Relaxed structures: Mg4La5Al

One point defect at a time was put into Mg4La5Al: Al-on-Mg antisite (14-fold site); Mg-on-Al antisite. The perfect cell has 40 atoms. Its lattice was held, and the atoms relaxed.

A neutral Al-on-Mg antisite (14-fold site) in Mg4La5Al (P4/mmm), 40-atom cell, relaxed in r2SCAN (doubtful: the result may have an error that comes from the set-up or the analysis):
{"group": "I4mm", "cell": {"a": 7.848, "c": 39.938}, "sites": [["Al", "2a", 0, 0, 0.4018], ["Al", "2a", 0, 0, 0.5013], ["Al", "2a", 0, 0, 0.9968], ["Al", "4b", 0, 0.5, 0.4986], ["La", "8c", 0.2438, 0.2438, 0.453], ["La", "8c", 0.2439, 0.2439, 0.3544], ["La", "8c", 0.2483, 0.2483, 0.0439], ["La", "8c", 0.2494, 0.2494, 0.2503], ["La", "8c", 0.2495, 0.2495, 0.6483], ["Mg", "2a", 0, 0, 0.0979], ["Mg", "2a", 0, 0, 0.1994], ["Mg", "2a", 0, 0, 0.3005], ["Mg", "2a", 0, 0, 0.5965], ["Mg", "2a", 0, 0, 0.6996], ["Mg", "2a", 0, 0, 0.8028], ["Mg", "2a", 0, 0, 0.9033], ["Mg", "4b", 0, 0.5, 0.0973], ["Mg", "4b", 0, 0.5, 0.1994], ["Mg", "4b", 0, 0.5, 0.3019], ["Mg", "4b", 0, 0.5, 0.4028]]}

A neutral Al-on-Mg antisite (14-fold site) in Mg4La5Al (P4/mmm), 40-atom cell, relaxed in PBEsol (doubtful: the result may have an error that comes from the set-up or the analysis):
{"group": "I4mm", "cell": {"a": 7.709, "c": 39.223}, "sites": [["Al", "2a", 0, 0, 0.402], ["Al", "2a", 0, 0, 0.5012], ["Al", "2a", 0, 0, 0.9971], ["Al", "4b", 0, 0.5, 0.4988], ["La", "8c", 0.2441, 0.2441, 0.4531], ["La", "8c", 0.2444, 0.2444, 0.3541], ["La", "8c", 0.2484, 0.2484, 0.0441], ["La", "8c", 0.2495, 0.2495, 0.6481], ["La", "8c", 0.2497, 0.2497, 0.2506], ["Mg", "2a", 0, 0, 0.0976], ["Mg", "2a", 0, 0, 0.1994], ["Mg", "2a", 0, 0, 0.3007], ["Mg", "2a", 0, 0, 0.5963], ["Mg", "2a", 0, 0, 0.6996], ["Mg", "2a", 0, 0, 0.8029], ["Mg", "2a", 0, 0, 0.9032], ["Mg", "4b", 0, 0.5, 0.0971], ["Mg", "4b", 0, 0.5, 0.1995], ["Mg", "4b", 0, 0.5, 0.3019], ["Mg", "4b", 0, 0.5, 0.4029]]}

A neutral Mg-on-Al antisite in Mg4La5Al (P4/mmm), 40-atom cell, relaxed in r2SCAN:
{"group": "I4/mmm", "cell": {"a": 7.848, "c": 39.938}, "sites": [["Al", "2a", 0, 0, 0], ["Al", "4c", 0, 0.5, 0], ["La", "8f", 0.25, 0.25, 0.25], ["La", "16m", 0.2439, 0.2439, 0.0458], ["La", "16m", 0.2494, 0.2494, 0.3512], ["Mg", "2b", 0, 0, 0.5], ["Mg", "4e", 0, 0, 0.0996], ["Mg", "4e", 0, 0, 0.1992], ["Mg", "4e", 0, 0, 0.3001], ["Mg", "4e", 0, 0, 0.4036], ["Mg", "8g", 0, 0.5, 0.0982], ["Mg", "8g", 0, 0.5, 0.1995]]}

A neutral Mg-on-Al antisite in Mg4La5Al (P4/mmm), 40-atom cell, relaxed in PBEsol:
{"group": "I4/mmm", "cell": {"a": 7.709, "c": 39.223}, "sites": [["Al", "2a", 0, 0, 0], ["Al", "4c", 0, 0.5, 0], ["La", "8f", 0.25, 0.25, 0.25], ["La", "16m", 0.244, 0.244, 0.0459], ["La", "16m", 0.2494, 0.2494, 0.3513], ["Mg", "2b", 0, 0, 0.5], ["Mg", "4e", 0, 0, 0.0993], ["Mg", "4e", 0, 0, 0.1991], ["Mg", "4e", 0, 0, 0.3003], ["Mg", "4e", 0, 0, 0.4035], ["Mg", "8g", 0, 0.5, 0.098], ["Mg", "8g", 0, 0.5, 0.1995]]}
